Relaxed structures: TaMoSe4

In TaMoSe4, one Mo atom in 4 was replaced by In, W or Bi. All runs used one cell of 24 atoms, in which the atoms and the lattice relaxed.

In substituting for Mo in TaMoSe4 (P-6m2), 1 in 4, relaxed in rev-vdW-DF2 (VASP):
{"group": "P-6m2", "cell": {"a": 6.898, "c": 12.807}, "sites": [["In", "1a", 0, 0, 0], ["Mo", "3j", 0.0061, 0.5031, 0], ["Se", "2g", 0, 0, 0.3702], ["Se", "2i", "2/3", "1/3", 0.1253], ["Se", "6n", 0.1774, 0.3547, 0.1328], ["Se", "6n", 0.5005, 0.001, 0.3681], ["Ta", "1f", "2/3", "1/3", 0.5], ["Ta", "3k", 0.1688, 0.3375, 0.5]]}

W substituting for Mo in TaMoSe4 (P-6m2), 1 in 4, relaxed in rev-vdW-DF2 (VASP):
{"group": "P-6m2", "cell": {"a": 6.755, "c": 12.94}, "sites": [["Mo", "3j", 0.5005, 0.001, 0], ["Se", "2g", 0, 0, 0.3681], ["Se", "2i", "2/3", "1/3", 0.1278], ["Se", "6n", 0.1666, 0.3332, 0.1277], ["Se", "6n", 0.5, 0, 0.3681], ["Ta", "1f", "2/3", "1/3", 0.5], ["Ta", "3k", 0.1666, 0.3333, 0.5], ["W", "1a", 0, 0, 0]]}

Bi substituting for Mo in TaMoSe4 (P-6m2), 1 in 4, relaxed in rev-vdW-DF2 (VASP):
{"group": "P-6m2", "cell": {"a": 6.961, "c": 12.762}, "sites": [["Bi", "1a", 0, 0, 0], ["Mo", "3j", 0.0111, 0.5056, 0], ["Se", "2g", 0, 0, 0.3691], ["Se", "2i", "2/3", "1/3", 0.1235], ["Se", "6n", 0.1824, 0.3648, 0.1349], ["Se", "6n", 0.5002, 0.0005, 0.3691], ["Ta", "1f", "2/3", "1/3", 0.5], ["Ta", "3k", 0.1668, 0.3336, 0.5]]}
